Relaxed structures: InBP2

Biaxial strain was applied to InBP2 in the (0001) plane. Positive strain is tensile. Indices refer to the conventional cell of the ordered crystal (R3m). The atoms and the rest of the lattice relaxed, so that the only stress is the imposed one.

InBP2 (R3m), -1.2% biaxial strain in the (0001) plane, relaxed in PBEsol (VASP):
{"group": "R3m", "cell": {"a": 3.585, "c": 18.923}, "sites": [["B", "3a", 0, 0, 0.9976], ["In", "3a", 0, 0, 0.495], ["P", "3a", 0, 0, 0.362], ["P", "3a", 0, 0, 0.8954]]}

InBP2 (R3m), +1.2% biaxial strain in the (0001) plane, relaxed in PBEsol (VASP):
{"group": "R3m", "cell": {"a": 3.672, "c": 18.693}, "sites": [["B", "3a", 0, 0, 0.9973], ["In", "3a", 0, 0, 0.4966], ["P", "3a", 0, 0, 0.3621], ["P", "3a", 0, 0, 0.8939]]}

InBP2 (R3m), +2.4% biaxial strain in the (0001) plane, relaxed in PBEsol (VASP):
{"group": "R3m", "cell": {"a": 3.716, "c": 18.596}, "sites": [["B", "3a", 0, 0, 0.9972], ["In", "3a", 0, 0, 0.4974], ["P", "3a", 0, 0, 0.3621], ["P", "3a", 0, 0, 0.8933]]}

InBP2 (R3m), +2.4% biaxial strain in the (0001) plane, other dimensions held, relaxed in PBEsol (VASP):
{"group": "R3m", "cell": {"a": 3.716, "c": 18.797}, "sites": [["B", "3a", 0, 0, 0.9969], ["In", "3a", 0, 0, 0.4973], ["P", "3a", 0, 0, 0.3622], ["P", "3a", 0, 0, 0.8936]]}
